Relaxed structures: WMo2Cr

In WMo2Cr, one Mo atom in 16 was replaced by Fe or Nb. All runs used one cell of 32 atoms, in which the atoms and the lattice relaxed.

WMo2Cr (P4/mmm), relaxed in PBEsol:
{"group": "P4/mmm", "cell": {"a": 3.072, "c": 6.132}, "sites": [["Cr", "1b", 0, 0, 0.5], ["Mo", "2h", 0.5, 0.5, 0.2596], ["W", "1a", 0, 0, 0]]}

WMo2Cr (P4/mmm), relaxed in HSE06:
{"group": "P4/mmm", "cell": {"a": 3.077, "c": 6.151}, "sites": [["Cr", "1b", 0, 0, 0.5], ["Mo", "2h", 0.5, 0.5, 0.261], ["W", "1a", 0, 0, 0]]}

WMo2Cr (P4/mmm), relaxed in HISS:
{"group": "P4/mmm", "cell": {"a": 3.071, "c": 6.141}, "sites": [["Cr", "1b", 0, 0, 0.5], ["Mo", "2h", 0.5, 0.5, 0.2612], ["W", "1a", 0, 0, 0]]}

Fe substituting for Mo in WMo2Cr (P4/mmm), 1 in 16, spin-polarized, relaxed in r2SCAN (doubtful: the cells may be in different spin or electronic states, so their differences needn't come from the stated change):
{"group": "I4mm", "cell": {"a": 8.733, "c": 12.32}, "sites": [["Cr", "8d", 0, 0.2494, 0.2501], ["Cr", "8d", 0, 0.2522, 0.7489], ["Fe", "2a", 0, 0, 0.8705], ["Mo", "2a", 0, 0, 0.1282], ["Mo", "2a", 0, 0, 0.3712], ["Mo", "2a", 0, 0, 0.6336], ["Mo", "4b", 0, 0.5, 0.1297], ["Mo", "4b", 0, 0.5, 0.3712], ["Mo", "8c", 0.2476, 0.2476, 0.8712], ["Mo", "8c", 0.2495, 0.2495, 0.1293], ["W", "8d", 0, 0.2493, 0.9994], ["W", "8d", 0, 0.2495, 0.4998]]}

Fe substituting for Mo in WMo2Cr (P4/mmm), 1 in 16, spin-polarized, relaxed in PBEsol:
{"group": "I4mm", "cell": {"a": 8.663, "c": 12.234}, "sites": [["Cr", "8d", 0, 0.2497, 0.2499], ["Cr", "8d", 0, 0.2511, 0.7496], ["Fe", "2a", 0, 0, 0.8703], ["Mo", "2a", 0, 0, 0.1296], ["Mo", "2a", 0, 0, 0.3711], ["Mo", "2a", 0, 0, 0.6352], ["Mo", "4b", 0, 0.5, 0.1301], ["Mo", "4b", 0, 0.5, 0.3704], ["Mo", "8c", 0.2474, 0.2474, 0.8701], ["Mo", "8c", 0.2496, 0.2496, 0.1298], ["W", "8d", 0, 0.2482, 0.9988], ["W", "8d", 0, 0.2499, 0.5]]}

Nb substituting for Mo in WMo2Cr (P4/mmm), 1 in 16, relaxed in r2SCAN:
{"group": "I4mm", "cell": {"a": 8.755, "c": 12.357}, "sites": [["Cr", "8d", 0, 0.2494, 0.2504], ["Cr", "8d", 0, 0.2527, 0.749], ["Mo", "2a", 0, 0, 0.1298], ["Mo", "2a", 0, 0, 0.3698], ["Mo", "2a", 0, 0, 0.6284], ["Mo", "4b", 0, 0.5, 0.1295], ["Mo", "4b", 0, 0.5, 0.3702], ["Mo", "8c", 0.2493, 0.2493, 0.3705], ["Mo", "8c", 0.2499, 0.2499, 0.63], ["Nb", "2a", 0, 0, 0.8688], ["W", "8d", 0, 0.2495, 0.4999], ["W", "8d", 0, 0.2518, 0.0012]]}

Nb substituting for Mo in WMo2Cr (P4/mmm), 1 in 16, relaxed in PBEsol:
{"group": "I4mm", "cell": {"a": 8.7, "c": 12.282}, "sites": [["Cr", "8d", 0, 0.2495, 0.2504], ["Cr", "8d", 0, 0.2525, 0.7491], ["Mo", "2a", 0, 0, 0.1298], ["Mo", "2a", 0, 0, 0.3698], ["Mo", "2a", 0, 0, 0.6284], ["Mo", "4b", 0, 0.5, 0.1296], ["Mo", "4b", 0, 0.5, 0.3702], ["Mo", "8c", 0.2493, 0.2493, 0.3704], ["Mo", "8c", 0.2499, 0.2499, 0.63], ["Nb", "2a", 0, 0, 0.8689], ["W", "8d", 0, 0.2496, 0.4999], ["W", "8d", 0, 0.2516, 0.0011]]}

Nb substituting for Mo in WMo2Cr (P4/mmm), 1 in 16, relaxed in HSE06:
{"group": "I4mm", "cell": {"a": 8.715, "c": 12.326}, "sites": [["Cr", "8d", 0, 0.2494, 0.7496], ["Cr", "8d", 0, 0.2528, 0.2511], ["Mo", "2a", 0, 0, 0.371], ["Mo", "2a", 0, 0, 0.6309], ["Mo", "2a", 0, 0, 0.8696], ["Mo", "4b", 0, 0.5, 0.1306], ["Mo", "4b", 0, 0.5, 0.3698], ["Mo", "8c", 0.2494, 0.2494, 0.6302], ["Mo", "8c", 0.2499, 0.2499, 0.3693], ["Nb", "2a", 0, 0, 0.1321], ["W", "8d", 0, 0.2495, 0.5001], ["W", "8d", 0, 0.252, 0.9986]]}

Nb substituting for Mo in WMo2Cr (P4/mmm), 1 in 16, relaxed in HISS:
{"group": "I4mm", "cell": {"a": 8.699, "c": 12.308}, "sites": [["Cr", "8d", 0, 0.2494, 0.7495], ["Cr", "8d", 0, 0.2529, 0.2512], ["Mo", "2a", 0, 0, 0.371], ["Mo", "2a", 0, 0, 0.631], ["Mo", "2a", 0, 0, 0.8695], ["Mo", "4b", 0, 0.5, 0.1306], ["Mo", "4b", 0, 0.5, 0.3695], ["Mo", "8c", 0.2495, 0.2495, 0.6304], ["Mo", "8c", 0.2499, 0.2499, 0.3691], ["Nb", "2a", 0, 0, 0.1328], ["W", "8d", 0, 0.2495, 0.5001], ["W", "8d", 0, 0.2522, 0.9985]]}
